Relaxed structures: SrPo

In SrPo, a fraction x of the Po atoms was replaced by S. Every composition used one cell of 8 atoms with 4 of these sites, and the atoms and the lattice relaxed.

SrPo (Fm-3m), relaxed in rev-vdW-DF2 (CP2K):
{"group": "Fm-3m", "cell": {"a": 6.851}, "sites": [["Po", "4a", 0, 0, 0], ["Sr", "4b", 0, 0, 0.5]]}

Sr4Po3S (Pm-3m), relaxed in PBEsol (our DFT code):
{"group": "Pm-3m", "cell": {"a": 6.597}, "sites": [["Po", "3c", 0, 0.5, 0.5], ["S", "1a", 0, 0, 0], ["Sr", "1b", 0.5, 0.5, 0.5], ["Sr", "3d", 0, 0, 0.5]]}

Sr4Po3S (Pm-3m), relaxed in HSE06 (our DFT code):
{"group": "Pm-3m", "cell": {"a": 6.678}, "sites": [["Po", "3c", 0, 0.5, 0.5], ["S", "1a", 0, 0, 0], ["Sr", "1b", 0.5, 0.5, 0.5], ["Sr", "3d", 0, 0, 0.5]]}

Sr2PoS (P4/mmm), relaxed in r2SCAN (our DFT code):
{"group": "P4/mmm", "cell": {"a": 4.595, "c": 6.501}, "sites": [["Po", "1d", 0.5, 0.5, 0.5], ["S", "1a", 0, 0, 0], ["Sr", "1b", 0, 0, 0.5], ["Sr", "1c", 0.5, 0.5, 0]]}

Sr2PoS (P4/mmm), relaxed in PBEsol (our DFT code):
{"group": "P4/mmm", "cell": {"a": 4.534, "c": 6.418}, "sites": [["Po", "1d", 0.5, 0.5, 0.5], ["S", "1a", 0, 0, 0], ["Sr", "1b", 0, 0, 0.5], ["Sr", "1c", 0.5, 0.5, 0]]}

Sr2PoS (P4/mmm), relaxed in r2SCAN+D3(BJ)-ATM (our DFT code):
{"group": "P4/mmm", "cell": {"a": 4.571, "c": 6.467}, "sites": [["Po", "1d", 0.5, 0.5, 0.5], ["S", "1a", 0, 0, 0], ["Sr", "1b", 0, 0, 0.5], ["Sr", "1c", 0.5, 0.5, 0]]}

Sr2PoS (P4/mmm), relaxed in HSE06 (our DFT code):
{"group": "P4/mmm", "cell": {"a": 4.588, "c": 6.494}, "sites": [["Po", "1d", 0.5, 0.5, 0.5], ["S", "1a", 0, 0, 0], ["Sr", "1b", 0, 0, 0.5], ["Sr", "1c", 0.5, 0.5, 0]]}

Sr2PoS (P4/mmm), relaxed in rev-vdW-DF2 (CP2K):
{"group": "P4/mmm", "cell": {"a": 4.595, "c": 6.501}, "sites": [["Po", "1d", 0.5, 0.5, 0.5], ["S", "1a", 0, 0, 0], ["Sr", "1b", 0, 0, 0.5], ["Sr", "1c", 0.5, 0.5, 0]]}

Sr4PoS3 (Pm-3m), relaxed in PBEsol (our DFT code):
{"group": "Pm-3m", "cell": {"a": 6.206}, "sites": [["Po", "1b", 0.5, 0.5, 0.5], ["S", "3d", 0, 0, 0.5], ["Sr", "1a", 0, 0, 0], ["Sr", "3c", 0, 0.5, 0.5]]}

Sr4PoS3 (Pm-3m), relaxed in HSE06 (our DFT code):
{"group": "Pm-3m", "cell": {"a": 6.278}, "sites": [["Po", "1b", 0.5, 0.5, 0.5], ["S", "3d", 0, 0, 0.5], ["Sr", "1a", 0, 0, 0], ["Sr", "3c", 0, 0.5, 0.5]]}

SrS (Fm-3m), relaxed in r2SCAN+D3(BJ)-ATM (our DFT code):
{"group": "Fm-3m", "cell": {"a": 6.016}, "sites": [["S", "4a", 0, 0, 0], ["Sr", "4b", 0, 0, 0.5]]}

SrS (Fm-3m), relaxed in rev-vdW-DF2 (CP2K):
{"group": "Fm-3m", "cell": {"a": 6.045}, "sites": [["S", "4a", 0, 0, 0], ["Sr", "4b", 0, 0, 0.5]]}
